In4GaYN6 (P3)

In4GaYN6 was built from In4GaAlN6 (P3; itself made from InN by substitution) by replacing Al by Y.

Method
We optimised the atoms and lattice with plane-wave r2SCAN in VASP, keeping the symmetry. We then ran the hybrid HSE06@PBE (GPAW) on the result. For comparison we relaxed it with PBEsol (VASP).

Computing times, on virtual CPUs of a shared Intel Xeon server
Method | k-points | One run
r2SCAN (VASP) | 5×5×5 | not given
PBEsol (VASP) | 5×5×5 | not given
LAK (VASP) | 5×5×5 | not given
HSE06@PBE (GPAW) | 3×3×3 | 3.5 min on 4 CPUs
One run is the wall time to compute the 12-atom cell from scratch, at fixed geometry with those k-points, plus any analysis of its bands, orbitals and charges, which differs between methods.

Structure
The crystal is trigonal (P3). Its primitive cell in POSCAR format:
In4GaYN6
1.0
3.0686 5.3149 0
3.0686 -5.3149 0
0 0 -5.5923
N Y Ga In
6 1 1 4
Direct
0.0357 0.6794 0.1118
0.6667 0.3333 0.6011
0.6437 0.9643 0.1118
0.3333 0.6667 0.651
0.3206 0.3563 0.1118
0 0 0.6155
0.6667 0.3333 0.0089
0.3333 0.6667 0.0027
0.0125 0.6716 0.5006
0.659 0.9875 0.5006
0.3284 0.341 0.5006
0 0 0.0037

Properties
Band gap (eV): r2SCAN gives 1.04, HSE06@PBE gives 1.58, PBEsol gives 0.72
Formation energy (eV/atom): r2SCAN gives −0.482, PBEsol gives −0.381
Volume per atom (Å³): r2SCAN gives 15.20, PBEsol gives 15.04
Harmonic-mean electron mass (m_e): r2SCAN gives 0.139, PBEsol gives 0.115
Harmonic-mean hole mass (m_e): r2SCAN gives 1.36, PBEsol gives 2.14

In r2SCAN the gap is nearly direct; the valence edge is mainly N p; the conduction edge is mainly N s and In s. The tight-binding model GFN1-xTB disagrees on the volume per atom, giving 13.29 Å³. LAK in the program VASP disagrees on the harmonic-mean hole mass, giving 0.50 m_e.

Stability
At 0 K, the machine-learned potential SevenNet-l3i5+D3(BJ) finds no imaginary vibration at the zone centre.